Relaxed structures: Ba4Sr5Ir

One point defect at a time was put into Ba4Sr5Ir: Sr vacancy (14-fold site); Ba vacancy. The perfect cell has 30 atoms. Its lattice was held, and the atoms relaxed.

Ba4Sr5Ir (I4/mmm), relaxed in r2SCAN:
{"group": "I4/mmm", "cell": {"a": 13.331, "c": 6.111}, "sites": [["Ba", "8i", 0, 0.3289, 0], ["Ir", "2b", 0, 0, 0.5], ["Sr", "2a", 0, 0, 0], ["Sr", "8h", 0.155, 0.155, 0.5]]}

Ba4Sr5Ir (I4/mmm), relaxed in PBEsol:
{"group": "I4/mmm", "cell": {"a": 12.916, "c": 5.999}, "sites": [["Ba", "8i", 0, 0.3297, 0], ["Ir", "2b", 0, 0, 0.5], ["Sr", "2a", 0, 0, 0], ["Sr", "8h", 0.1575, 0.1575, 0.5]]}

A neutral Sr vacancy (14-fold site) in Ba4Sr5Ir (I4/mmm), 30-atom cell, relaxed in r2SCAN:
{"group": "I4/mmm", "cell": {"a": 13.331, "c": 18.333}, "sites": [["Ba", "8i", 0, 0.2079, 0], ["Ba", "16n", 0, 0.3451, 0.3505], ["Ir", "2b", 0, 0, 0.5], ["Ir", "4e", 0, 0, 0.1114], ["Sr", "4e", 0, 0, 0.3443], ["Sr", "8h", 0.1579, 0.1579, 0.5], ["Sr", "16m", 0.1512, 0.1512, 0.185]]}

A neutral Sr vacancy (14-fold site) in Ba4Sr5Ir (I4/mmm), 30-atom cell, relaxed in PBEsol:
{"group": "I4/mmm", "cell": {"a": 12.916, "c": 17.997}, "sites": [["Ba", "8i", 0, 0.2111, 0], ["Ba", "16n", 0, 0.3437, 0.3488], ["Ir", "2b", 0, 0, 0.5], ["Ir", "4e", 0, 0, 0.105], ["Sr", "4e", 0, 0, 0.3433], ["Sr", "8h", 0.1603, 0.1603, 0.5], ["Sr", "16m", 0.1524, 0.1524, 0.1836]]}

A neutral Ba vacancy in Ba4Sr5Ir (I4/mmm), 30-atom cell, relaxed in r2SCAN:
{"group": "Imm2", "cell": {"a": 13.331, "b": 18.333, "c": 13.331}, "sites": [["Ba", "2a", 0, 0, 0.6838], ["Ba", "4c", 0.1692, 0.5, 0.4964], ["Ba", "4d", 0, 0.3304, 0.6675], ["Ba", "4d", 0, 0.3354, 0.3284], ["Ba", "8e", 0.1679, 0.1604, 0.4965], ["Ir", "2b", 0, 0.5, 0.9992], ["Ir", "4d", 0, 0.1662, 0.0014], ["Sr", "2a", 0, 0, 0.0085], ["Sr", "4c", 0.1518, 0.5, 0.8421], ["Sr", "4c", 0.1546, 0.5, 0.1554], ["Sr", "4d", 0, 0.3333, 0.9993], ["Sr", "8e", 0.1539, 0.1654, 0.1564], ["Sr", "8e", 0.1562, 0.1679, 0.8466]]}

A neutral Ba vacancy in Ba4Sr5Ir (I4/mmm), 30-atom cell, relaxed in PBEsol:
{"group": "Imm2", "cell": {"a": 12.916, "b": 17.997, "c": 12.916}, "sites": [["Ba", "2a", 0, 0, 0.6827], ["Ba", "4c", 0.1683, 0.5, 0.4964], ["Ba", "4d", 0, 0.3313, 0.6669], ["Ba", "4d", 0, 0.334, 0.3296], ["Ba", "8e", 0.1677, 0.1608, 0.4972], ["Ir", "2b", 0, 0.5, 0.9988], ["Ir", "4d", 0, 0.1663, 0.0009], ["Sr", "2a", 0, 0, 0.0084], ["Sr", "4c", 0.1548, 0.5, 0.8395], ["Sr", "4c", 0.1567, 0.5, 0.1583], ["Sr", "4d", 0, 0.3333, 0.9993], ["Sr", "8e", 0.1563, 0.1651, 0.1587], ["Sr", "8e", 0.1588, 0.1679, 0.8438]]}
